Relaxed structures: Sr4Bi3

One point defect at a time was put into Sr4Bi3: Sr vacancy; Bi interstitial. The perfect cell has 28 atoms. Its lattice was held, and the atoms relaxed.

Sr4Bi3 (I-43d), relaxed in PBEsol (VASP):
{"group": "I-43d", "cell": {"a": 10.04}, "sites": [["Bi", "12b", 0, 0.25, 0.875], ["Sr", "16c", 0.0731, 0.4269, 0.5731]]}

A neutral Sr vacancy in Sr4Bi3 (I-43d), 28-atom cell, relaxed in PBEsol (VASP):
{"group": "R3", "cell": {"a": 14.199, "c": 17.39}, "sites": [["Bi", "9b", 0.0341, 0.2088, 0.7107], ["Bi", "9b", 0.0441, 0.8238, 0.4692], ["Bi", "9b", 0.0444, 0.8303, 0.9597], ["Bi", "9b", 0.0517, 0.2003, 0.2], ["Sr", "3a", 0, 0, 0.0672], ["Sr", "3a", 0, 0, 0.5736], ["Sr", "3a", 0, 0, 0.8234], ["Sr", "9b", 0.1131, 0.3842, 0.5638], ["Sr", "9b", 0.1134, 0.7347, 0.3111], ["Sr", "9b", 0.1232, 0.742, 0.8069], ["Sr", "9b", 0.1438, 0.4171, 0.0495]]}

A neutral Bi interstitial in Sr4Bi3 (I-43d), 28-atom cell, relaxed in PBEsol (VASP):
{"group": "P-4", "cell": {"a": 10.04, "c": 10.04}, "sites": [["Bi", "1a", 0, 0, 0], ["Bi", "1b", 0, 0, 0.5], ["Bi", "1c", 0.5, 0.5, 0], ["Bi", "2g", 0, 0.5, 0.7379], ["Bi", "4h", 0.1341, 0.2554, 0.1179], ["Bi", "4h", 0.2476, 0.6118, 0.369], ["Sr", "4h", 0.0706, 0.3244, 0.4358], ["Sr", "4h", 0.0841, 0.1956, 0.7677], ["Sr", "4h", 0.175, 0.5785, 0.0435], ["Sr", "4h", 0.3216, 0.5651, 0.6911]]}
